Relaxed structures: SnGe

The crystal structure of SnGe was changed from zinc blende to wurtzite or NiAs type. The composition was held, and the atoms and the lattice relaxed within each structure's symmetry.

SnGe (P63/mmc), relaxed in LDA:
{"group": "P6_3/mmc", "cell": {"a": 3.895, "c": 6.993}, "sites": [["Ge", "2c", "1/3", "2/3", 0.25], ["Sn", "2a", 0, 0, 0]]}
